Monoclinic Hf3SnSSe7 from first principles

This crystal was modelled from Hf3ZrSSe7 (Cm; itself made from HfSe2 by substitution) by replacing Zr by Sn.

How was it computed?
We optimised the atoms and lattice with plane-wave PBE+D3(BJ) in VASP, keeping the symmetry. We then ran r2SCAN+rVV10 (VASP) on the result.

Computing times, on virtual CPUs of a shared server
Method | k-points | One run
PBE+D3(BJ) (VASP) | 5×5×5 | 4.8 min on 2 CPUs
r2SCAN+rVV10 (VASP) | 5×5×5 | 5.3 min on 8 CPUs
One run is the wall time to compute the 12-atom cell from scratch, at fixed geometry with those k-points, plus any analysis of its bands, orbitals and charges, which differs between methods.

The density of states is a broadened average over interpolated bands, and can be 20% or more from the value at the Fermi level itself. The formation energy's elemental references include the S8 molecule.

What does the calculation predict?
Formation energy (eV/atom): PBE+D3(BJ) gives −1.093
Volume per atom (Å³): PBE+D3(BJ) gives 24.53
Density of states within 0.4 eV of E_F (states/eV per atom): PBE+D3(BJ) gives 0.16, r2SCAN+rVV10 gives 0.11

It has no band gap in PBE+D3(BJ).

Where are the atoms?
data_Hf3SnSSe7
_symmetry_space_group_name_H-M 'Cm'
_symmetry_Int_Tables_number 8
_cell_length_a 12.135
_cell_length_b 7.482
_cell_length_c 8.863
_cell_angle_alpha 90
_cell_angle_beta 132.98
_cell_angle_gamma 90
loop_
_atom_site_label
_atom_site_fract_x
_atom_site_fract_y
_atom_site_fract_z
S1 0.7809 0 0.3319
Se1 0.2047 0 0.6663
Se2 0.0467 0.2569 0.8281
Se3 0.7008 0 0.6627
Se4 0.4542 0.2478 0.1703
Se5 0.3052 0 0.3422
Sn1 0.0041 0 0.0005
Hf1 0.5018 0 0.0035
Hf2 0.2503 0.2527 0.4981